Relaxed structures: LuYO4

In LuYO4, every Y atom was replaced by Sc, Gd or Dy. Each began in the structure of LuYO4, and the atoms and the lattice relaxed within its symmetry.

LuScO4 (Cm), relaxed in r2SCAN (VASP):
{"group": "Cm", "cell": {"a": 6.689, "b": 3.49, "c": 5.904, "beta": 95.78}, "sites": [["Lu", "2a", 0.0018, 0, 0.0012], ["O", "2a", 0.0378, 0, 0.3837], ["O", "2a", 0.0822, 0.5, 0.7657], ["O", "2a", 0.2777, 0.5, 0.6718], ["O", "2a", 0.3258, 0, 0.0915], ["Sc", "2a", 0.3598, 0, 0.4552]]}

LuGdO4 (Cm), spin-polarized, relaxed in r2SCAN (VASP):
{"group": "Cm", "cell": {"a": 6.789, "b": 3.712, "c": 6.164, "beta": 96.25}, "sites": [["Gd", "2a", 0.365, 0, 0.457], ["Lu", "2a", 0.4989, 0.5, 0.9989], ["O", "2a", 0.0334, 0, 0.3655], ["O", "2a", 0.0877, 0.5, 0.791], ["O", "2a", 0.2726, 0.5, 0.6823], ["O", "2a", 0.3274, 0, 0.0746]]}

LuDyO4 (Cm), spin-polarized, relaxed in r2SCAN (VASP):
{"group": "Cm", "cell": {"a": 6.804, "b": 3.652, "c": 6.125, "beta": 95.99}, "sites": [["Dy", "2a", 0.3627, 0, 0.456], ["Lu", "2a", 0.0003, 0, 0.9993], ["O", "2a", 0.0342, 0, 0.3687], ["O", "2a", 0.0869, 0.5, 0.7862], ["O", "2a", 0.2739, 0.5, 0.6817], ["O", "2a", 0.327, 0, 0.0773]]}

LuScO4 (Cm), held on the lattice of LuYO4, relaxed in PBEsol (our DFT code):
{"group": "Cm", "cell": {"a": 6.752, "b": 3.632, "c": 6.051, "beta": 95.9}, "sites": [["Lu", "2a", 0.001, 0, 0.003], ["O", "2a", 0.0365, 0, 0.3808], ["O", "2a", 0.0817, 0.5, 0.7647], ["O", "2a", 0.2768, 0.5, 0.6739], ["O", "2a", 0.3287, 0, 0.0935], ["Sc", "2a", 0.3603, 0, 0.4535]]}

LuScO4 (Cm), held on the lattice of LuYO4, relaxed in r2SCAN (VASP):
{"group": "Cm", "cell": {"a": 6.789, "b": 3.654, "c": 6.107, "beta": 95.97}, "sites": [["Lu", "2a", 0.0003, 0, 0.0017], ["O", "2a", 0.0363, 0, 0.3803], ["O", "2a", 0.0815, 0.5, 0.766], ["O", "2a", 0.2772, 0.5, 0.6738], ["O", "2a", 0.3285, 0, 0.0936], ["Sc", "2a", 0.3612, 0, 0.4538]]}
